Crystal record: Ti6CrMn3Ir2 (Amm2)

This crystal was built from Ti6CrCo5 (Cmmm) by replacing Co by Mn, then replacing 40% of the Mn by Ir in an ordered pattern.

Method
The DFT code relaxed the cell in r2SCAN, with the DFT code's soft PAW datasets, plane waves to 500 eV, Gaussian smearing of 0.1 eV. A copy was also relaxed with the hybrid HSE06.

Computing times, on virtual CPUs of a shared AMD EPYC server
Method | k-points | One run
r2SCAN | 9×9×6 | 3 min on 4 CPUs
r2SCAN (second run) | 9×9×6 | 3.1 min on 2 CPUs
HSEsol | 9×9×6 | 5 min on 16 CPUs
HSE06 | 9×9×6 | 5 min on 16 CPUs
One run is the wall time to compute the 12-atom cell from scratch, at fixed geometry with those k-points, plus any analysis of its bands, orbitals and charges, which differs between methods.

r2SCAN tends to overstate a metal's moments. The formation energy's elemental references include antiferromagnetic fcc Mn. HSE06 tends to make a metal's bands too wide and its moments too large, so a GGA is often nearer to measurement. The density of states is a broadened average over interpolated bands, and can be 20% or more from the value at the Fermi level itself. Bulk Ti6CrMn3Ir2 was computed with parallel spins. At its relaxed geometry under PBEsol, one antiparallel start ends within 15 meV per magnetic atom, so the true order is left open. That test may not hold for r2SCAN, which finds much larger moments.

Structure
The crystal is orthorhombic (Amm2). Its primitive cell in extended XYZ format, in Å:
12
Lattice="2.1338 -6.4509 0 2.1338 6.4509 0 0 0 6.0876" pbc="T T T"
Ti 2.134 -6.436 1.572
Ti 2.134 -6.436 4.516
Ti 2.134 -2.15 1.517
Ti 2.134 2.128 4.504
Ti 2.134 2.128 1.583
Ti 2.134 -2.15 4.571
Cr 2.134 -0.043 0
Mn 2.134 0.007 3.044
Mn 2.134 4.351 0
Mn 2.134 -4.289 3.044
Ir 2.134 -4.309 0
Ir 2.134 4.297 3.044

Properties
Property | r2SCAN | HSE06
Formation energy (eV/atom) | −0.488 | −0.262
Spin moment per atom (μB) | 0.21 | 0.23
Volume per atom (Å³) | 13.97 | 13.99
Density of states within 0.4 eV of E_F (states/eV per atom) | 0.46 | 0.21

It has no band gap in r2SCAN, and the states at the Fermi level are mainly Ti d and Mn d. It has none in HSEsol or HSE06 either. PBEsol in a DFT program disagrees on the density of states within 0.4 eV of E_F, giving 0.77 states/eV per atom.

Stability
At 0 K, the machine-learned potential PET-OMat-S finds no imaginary vibration at the zone centre. Its r2SCAN energy of mixing from Ti6CrMn5 and Ti6CrIr5 in the Cmmm structure is −91 meV/atom.